Crystal record: Mo2CoNi3Si6 (Pm)

Mo2CoNi3Si6 was modelled from MoNi2Si3 (R3m; itself made from NiSi2 by substitution) by replacing 25% of the Ni by Co in an ordered pattern.

The geometry is from r2SCAN (VASP, 450 eV cutoff) under symmetry constraints. Values from PBEsol (VASP) and the machine-learned potential MACE-MPA-0 follow a separate relaxation.

Computing times, on virtual CPUs of a shared Intel Xeon server
Method | k-points | One run
r2SCAN (VASP) | 8×5×5 | 3.7 min on 6 CPUs
PBEsol (VASP) | 8×5×5 | 3.6 min on 2 CPUs
SCAN+rVV10 (VASP) | 8×5×5 | 14 min on 2 CPUs
MACE-MPA-0 | n/a | under 1 s on 1 CPU
One run is the wall time to compute the 12-atom cell from scratch, at fixed geometry with those k-points, plus any analysis of its bands, orbitals and charges, which differs between methods.

The properties listed below are for a state with no moment on Co or Ni. The density of states is a broadened average over interpolated bands, and can be 20% or more from the value at the Fermi level itself.

Method | Formation energy (eV/atom) | Volume per atom (Å³) | Bulk modulus (GPa) | Density of states within 0.4 eV of E_F (states/eV per atom)
r2SCAN | −0.247 | 13.57 | n/a | 0.49
PBEsol | −0.342 | 13.49 | n/a | 0.51
MACE-MPA-0 | −0.233 | 13.63 | 176 | n/a

It has no band gap in r2SCAN, and the states at the Fermi level are mainly Mo d and Ni d.

At 0 K, MACE-MPA-0 finds a vibration that is very soft or unstable. Its r2SCAN energy of mixing from MoNi2Si3 and MoCo2Si3 in the R3m structure is +11 meV/atom.

data_Mo2CoNi3Si6
_symmetry_space_group_name_H-M 'Pm'
_symmetry_Int_Tables_number 6
_cell_length_a 6.541
_cell_length_b 3.777
_cell_length_c 6.942
_cell_angle_alpha 90
_cell_angle_beta 108.28
_cell_angle_gamma 90
loop_
_atom_site_label
_atom_site_fract_x
_atom_site_fract_y
_atom_site_fract_z
Si1 0.8777 0.5 0.1283
Si2 0.375 0 0.1297
Si3 0.1185 0 0.3563
Si4 0.6238 0.5 0.3719
Si5 0.8764 0 0.6292
Si6 0.3799 0.5 0.6393
Co1 0.0022 0 0.0053
Ni1 0.5087 0.5 0.0279
Ni2 0.9966 0.5 0.485
Ni3 0.4929 0 0.4847
Mo1 0.1242 0.5 0.871
Mo2 0.624 0 0.8716